Trigonal Ta2NbWC3 from first principles

The starting structure is that of Ta4C3 (R3m), with 1/4 of the Ta replaced by Nb and 1/4 of the Ta replaced by W in one ordered arrangement.

How was it computed?
r2SCAN: meta-GGA DFT (our DFT code), gave the structure
PBEsol: plane-wave DFT (our DFT code), relaxed for itself

Computing times, on virtual CPUs of a shared AMD EPYC server
Method | k-points | One run
r2SCAN (our DFT code) | 13×13×13 | 2.3 min on 1 CPU
PBEsol (our DFT code) | 13×13×13 | 80 s on 1 CPU
OFR2 (VASP) | 13×13×13 | not given
SCAN (VASP) | 13×13×13 | not given
HSE06 (our DFT code) | 11×11×11 | 66 s on 12 CPUs
HISS+SOC (our DFT code) | 11×11×11 | 5.1 min on 16 CPUs
PBEsol+DMFT (w2dynamics) | 12×12×12 | not given
One run is the wall time to compute the 7-atom cell from scratch, at fixed geometry with those k-points, plus any analysis of its bands, orbitals and charges, which differs between methods. DMFT's k-points and times are for primitive cells, which can have fewer atoms, and one run covers its bands and all the iterations of its loop.

The formation energy's elemental references include diamond-cubic C. The resistivity is only the part that phonons cause in a perfect, ordered crystal, by the Boltzmann equation with harmonic phonons and no thermal expansion. In tests, half of 74 compounds measured 1.1 to 2 times r2SCAN's value, or 1.2 to 2.1 times PBEsol's, in part from their defects. A quarter measured more, carbides often several times as much, and a few about a third less than was computed. Spin-orbit coupling is left out, and can matter with Ta or W: in tests with Ta, W, Re, Ir and Pt, leaving it out put the resistivity 4 to 36% low. The mean over directions is the inverse of the mean conductivity, and is near a polycrystal's value.

Where are the atoms?
The crystal is trigonal (R3m). Its primitive cell in extended XYZ format, in Å:
7
Lattice="-3.1055 0 0 1.5528 -2.6895 0 1.5528 0.8965 10.0825" pbc="T T T"
C -1.553 -0.896 4.906
C 0 0 0.196
C 0 -1.793 7.543
Nb 0 0 6.216
Ta 1.553 -0.896 8.895
Ta 0 -1.793 3.686
W -1.553 -0.896 1.277

What does the calculation predict?
Formation energy (eV/atom): r2SCAN gives −0.507, PBEsol gives −0.481
Volume per atom (Å³): r2SCAN gives 12.03, PBEsol gives 11.84
Resistivity from phonons at 300 K (mean over directions), in μΩ cm: r2SCAN gives 43.3, PBEsol gives 36.4
Bulk modulus (GPa): PBEsol gives 310

It has no band gap in r2SCAN, and the states at the Fermi level are mainly Ta d and W d. It has none in HSE06 or HISS+SOC either. Dynamical mean-field theory (PBEsol+DMFT in w2dynamics; U = 3 eV and J = 0.48 eV on Nb d) describes the paramagnet at 600 K. Such results depend on U and J. The paramagnet is a Fermi liquid. It has a mass enhancement of 1.0 and no large unscreened d moment.

What is known of its stability?
At 0 K, r2SCAN finds no imaginary vibration in a supercell of 875 atoms.